Relaxed structures: LuOs2

In LuOs2, a fraction x of the Lu atoms was replaced by Sc. Every composition used one cell of 12 atoms with 4 of these sites, and the atoms and the lattice relaxed.

LuOs2 (P63/mmc), relaxed in r2SCAN (VASP):
{"group": "P6_3/mmc", "cell": {"a": 5.231, "c": 8.768}, "sites": [["Lu", "4f", "1/3", "2/3", 0.0659], ["Os", "2a", 0, 0, 0], ["Os", "6h", 0.1722, 0.3444, 0.75]]}

LuOs2 (P63/mmc), relaxed in PBE (CP2K):
{"group": "P6_3/mmc", "cell": {"a": 5.258, "c": 8.741}, "sites": [["Lu", "4f", "1/3", "2/3", 0.0652], ["Os", "2a", 0, 0, 0], ["Os", "6h", 0.1722, 0.3443, 0.75]]}

Lu3ScOs8 (P3m1), relaxed in PBEsol (VASP):
{"group": "P3m1", "cell": {"a": 5.196, "c": 8.644}, "sites": [["Lu", "1b", "1/3", "2/3", 0.0673], ["Lu", "1c", "2/3", "1/3", 0.5638], ["Lu", "1c", "2/3", "1/3", 0.9344], ["Os", "1a", 0, 0, 0.0003], ["Os", "1a", 0, 0, 0.4999], ["Os", "3d", 0.1724, 0.3447, 0.7487], ["Os", "3d", 0.3442, 0.1721, 0.2519], ["Sc", "1b", "1/3", "2/3", 0.4326]]}

Lu3ScOs8 (P3m1), relaxed in PBE (CP2K):
{"group": "P3m1", "cell": {"a": 5.237, "c": 8.71}, "sites": [["Lu", "1b", "1/3", "2/3", 0.0689], ["Lu", "1c", "2/3", "1/3", 0.5627], ["Lu", "1c", "2/3", "1/3", 0.9327], ["Os", "1a", 0, 0, 0.0004], ["Os", "1a", 0, 0, 0.4999], ["Os", "3d", 0.1724, 0.3449, 0.7487], ["Os", "3d", 0.3443, 0.1721, 0.252], ["Sc", "1b", "1/3", "2/3", 0.4331]]}

LuScOs4 (P63mc), relaxed in PBEsol (VASP):
{"group": "P6_3mc", "cell": {"a": 5.18, "c": 8.603}, "sites": [["Lu", "2b", "1/3", "2/3", 0.0653], ["Os", "2a", 0, 0, 0.0002], ["Os", "6c", 0.1724, 0.3447, 0.7507], ["Sc", "2b", "1/3", "2/3", 0.4326]]}

LuScOs4 (P63mc), relaxed in PBE (CP2K):
{"group": "P6_3mc", "cell": {"a": 5.22, "c": 8.66}, "sites": [["Lu", "2b", "1/3", "2/3", 0.0645], ["Os", "2a", 0, 0, 0.0004], ["Os", "6c", 0.1724, 0.3448, 0.7509], ["Sc", "2b", "1/3", "2/3", 0.4324]]}

LuSc3Os8 (P3m1), relaxed in PBEsol (VASP):
{"group": "P3m1", "cell": {"a": 5.164, "c": 8.557}, "sites": [["Lu", "1a", 0, 0, 0.5652], ["Os", "1b", "1/3", "2/3", 0.0003], ["Os", "1b", "1/3", "2/3", 0.4999], ["Os", "3d", 0.1609, 0.3218, 0.2487], ["Os", "3d", 0.506, 0.012, 0.7521], ["Sc", "1a", 0, 0, 0.935], ["Sc", "1c", "2/3", "1/3", 0.0668], ["Sc", "1c", "2/3", "1/3", 0.4306]]}

LuSc3Os8 (P3m1), relaxed in PBE (CP2K):
{"group": "P3m1", "cell": {"a": 5.203, "c": 8.609}, "sites": [["Lu", "1a", 0, 0, 0.5647], ["Os", "1b", "1/3", "2/3", 0.0004], ["Os", "1b", "1/3", "2/3", 0.5], ["Os", "3d", 0.1608, 0.3217, 0.2486], ["Os", "3d", 0.5061, 0.0122, 0.7523], ["Sc", "1a", 0, 0, 0.9349], ["Sc", "1c", "2/3", "1/3", 0.067], ["Sc", "1c", "2/3", "1/3", 0.4304]]}

ScOs2 (P63/mmc), relaxed in r2SCAN (VASP):
{"group": "P6_3/mmc", "cell": {"a": 5.166, "c": 8.59}, "sites": [["Os", "2a", 0, 0, 0], ["Os", "6h", 0.1729, 0.3457, 0.75], ["Sc", "4f", "1/3", "2/3", 0.0671]]}

ScOs2 (P63/mmc), relaxed in PBE (CP2K):
{"group": "P6_3/mmc", "cell": {"a": 5.187, "c": 8.557}, "sites": [["Os", "2a", 0, 0, 0], ["Os", "6h", 0.1728, 0.3457, 0.75], ["Sc", "4f", "1/3", "2/3", 0.067]]}
